Relaxed structures: HfZr2CN2

In HfZr2CN2, every Hf atom was replaced by V or Nb. Each began in the structure of HfZr2CN2, and the atoms and the lattice relaxed within its symmetry.

VZr2CN2 (I4mm), unstable to distortion according to a learned potential, relaxed in PBE (VASP) (doubtful):
{"group": "I4mm", "cell": {"a": 3.198, "c": 13.453}, "sites": [["C", "2a", 0, 0, 0.339], ["N", "2a", 0, 0, 0.0014], ["N", "2a", 0, 0, 0.6599], ["V", "2a", 0, 0, 0.4946], ["Zr", "2a", 0, 0, 0.164], ["Zr", "2a", 0, 0, 0.8411]]}

NbZr2CN2 (I4mm), relaxed in PBE (VASP):
{"group": "I4mm", "cell": {"a": 3.231, "c": 13.745}, "sites": [["C", "2a", 0, 0, 0.335], ["N", "2a", 0, 0, 0.0016], ["N", "2a", 0, 0, 0.6635], ["Nb", "2a", 0, 0, 0.4945], ["Zr", "2a", 0, 0, 0.1684], ["Zr", "2a", 0, 0, 0.8371]]}

NbZr2CN2 (I4mm), held on the lattice of HfZr2CN2, relaxed in PBE (VASP):
{"group": "I4mm", "cell": {"a": 3.256, "c": 13.916}, "sites": [["C", "2a", 0, 0, 0.335], ["N", "2a", 0, 0, 0.0016], ["N", "2a", 0, 0, 0.6634], ["Nb", "2a", 0, 0, 0.4938], ["Zr", "2a", 0, 0, 0.1686], ["Zr", "2a", 0, 0, 0.8376]]}
